Orthorhombic InScO3 from first principles

This crystal was built from YScO3 (Pnma) by relaxing it anew from a structure of space group Imma, then replacing Y by In.

Method
Structure relaxed by HSE06 in our DFT code. Relaxed separately: r2SCAN (our DFT code) and the machine-learned potential MACE-MPA-0.

Computing times, on virtual CPUs of a shared AMD EPYC server
Method | k-points | One run
HSE06 (our DFT code) | 6×6×6 | 56 s on 4 CPUs
r2SCAN (our DFT code) | 6×6×6 | 48 s on 1 CPU
mBJ (VASP) | 6×6×6 | not given
mTASK (VASP) | 6×6×6 | not given
DD-RSH-CAM (VASP) | 3×3×3 | not given
G0W0@r2SCAN (VASP) | 4×4×4 | not given
QSGW (VASP) | 2×2×2 | not given
MACE-MPA-0 | n/a | under 1 s on 1 CPU
One run is the wall time to compute the 10-atom cell from scratch, at fixed geometry with those k-points, plus any analysis of its bands, orbitals and charges, which differs between methods. One run of DD-RSH-CAM (VASP) leaves out the run for its permittivity.

Structure
The crystal is orthorhombic (Imma). Its primitive cell in POSCAR format:
InScO3
1.0
-2.8378 4.062 2.6386
2.8378 -4.062 2.6386
2.8378 4.062 -2.6386
O Sc In
6 2 2
Direct
0.5852 0.8352 0.75
0.4148 0.1648 0.25
0.8367 0.5 0.8367
0.1633 0.5 0.1633
0.1633 0 0.6633
0.8367 0 0.3367
0.5 0 0.5
0 0 0
0.2009 0.4509 0.75
0.7991 0.5491 0.25

Stability
At 0 K, HSE06 finds no imaginary vibration at the zone centre, though PBEsol in our DFT code finds a vibration that is very soft or unstable.

Properties
Band gap (eV): HSE06 gives 2.99, r2SCAN gives 1.96
Formation energy (eV/atom): HSE06 gives −2.547, r2SCAN gives −2.712, MACE-MPA-0 gives −2.590
Volume per atom (Å³): HSE06 gives 12.17, r2SCAN gives 12.21, MACE-MPA-0 gives 12.69
Bulk modulus (GPa): MACE-MPA-0 gives 148
Harmonic-mean electron mass (m_e): r2SCAN gives 0.350

In HSE06 the gap is direct. QSGW tends to overestimate gaps. The self-consistent QSGW in the program VASP gives a band gap of 4.04 eV. The hybrid DD-RSH-CAM in the program VASP disagrees on the band gap, giving 4.08 eV.